Computed properties of Lu2NbVO8 (I-4m2)

This crystal was built from LuVO4 (I41/amd) by replacing 50% of the V by Nb in an ordered pattern.

Structure relaxed by HSE06 in the program VASP. Relaxed separately: r2SCAN (VASP) and the machine-learned potential MACE-MPA-0.

Computing times, on virtual CPUs of a shared AMD EPYC server
Method | k-points | One run
HSE06 (VASP) | 2×2×2 | 6.2 min on 12 CPUs
r2SCAN (VASP) | 6×6×6 | 3.7 min on 6 CPUs
SCAN+rVV10 (VASP) | 6×6×6 | 3.2 min on 16 CPUs
DD-RSH-CAM (VASP) | 3×3×3 | 13 min on 16 CPUs
HSE06+BSE (VASP) | 5×5×5 | 29 min on 16 CPUs
MACE-MPA-0 | n/a | under 1 s on 1 CPU
One run is the wall time to compute the 12-atom cell from scratch, at fixed geometry with those k-points, plus any analysis of its bands, orbitals and charges, which differs between methods. One run of DD-RSH-CAM (VASP) leaves out the run for its permittivity. Semilocal runs correct the energies, forces and stresses of HSE06 (VASP) for a coarse k-mesh, and a single run's time leaves them out. The time of a method with +BSE in its name includes its semilocal bands and screening, but not the run whose gap it borrows.

Optical values are for the mean permittivity over polarisations, from direct transitions, broadened by 0.1 eV or more, and lack excitons, local fields and phonons. They have a k-mesh of their own (12×12×12), which can leave them a few per cent off. For HSE06 they come from its own bands, often on a coarser mesh. The onset of absorption is not the band gap. In tests on known crystals, it was typically 23% too low in PBEsol and 8% too low in r2SCAN, but 9% too high with the hybrid HSE06. In tests on transparent crystals, the index at 589 nm was typically 11% too high in PBEsol and 6% too high in r2SCAN, and 3 or 4% off with the hybrid HSE06. The HSE06 k-mesh is coarse, which can put its gap about 0.1 eV off.

The crystal is tetragonal (I-4m2). Its primitive cell in POSCAR format:
Lu2NbVO8
1.0
-3.5549 3.5549 3.2086
3.5549 -3.5549 3.2086
3.5549 3.5549 -3.2086
O Nb V Lu
8 1 1 2
Direct
0.1186 0.3108 0.8078
0.603 0.9177 0.6853
0.0823 0.7677 0.6853
0.6892 0.497 0.8078
0.503 0.3108 0.1922
0.2323 0.9177 0.3147
0.0823 0.397 0.3147
0.6892 0.8814 0.1922
0.5 0.5 0
0.25 0.75 0.5
0.75 0.25 0.5
0 0 0

Property | Method and value
Band gap (eV) | HSE06 gives 5.05, r2SCAN gives 3.71
Formation energy (eV/atom) | HSE06 gives −3.179, r2SCAN gives −3.313
Volume per atom (Å³) | HSE06 gives 13.52, r2SCAN gives 13.47, MACE-MPA-0 gives 13.78
Onset of strong absorption (10 per μm), in eV | HSE06 gives 5.54, r2SCAN gives 4.13
Reflectance at 589 nm (%) | HSE06 gives 10.9, r2SCAN gives 13.9
Refractive index at 589 nm | HSE06 gives 1.99, r2SCAN gives 2.19

In HSE06 the gap is nearly direct; the conduction edge is mainly V d. The hybrid DD-RSH-CAM in the program VASP disagrees on the band gap, giving 6.55 eV. Excitons were added by the Bethe-Salpeter equation (HSE06+BSE, in VASP), on PBEsol bands moved rigidly to the gap of HSE06. The equation's k-mesh and limited bands can put its refractive index 5% off, or 10% near the absorption edge. HSE06's gap is often 1 to 3 eV too narrow in a wide-gap crystal, and about 1 eV in a thin film, which puts the excitons too low by as much, and an index up to 15% too high. In HSE06+BSE, the mean refractive index at 589 nm is 2.10.

At 0 K, MACE-MPA-0 finds no imaginary vibration at the zone centre.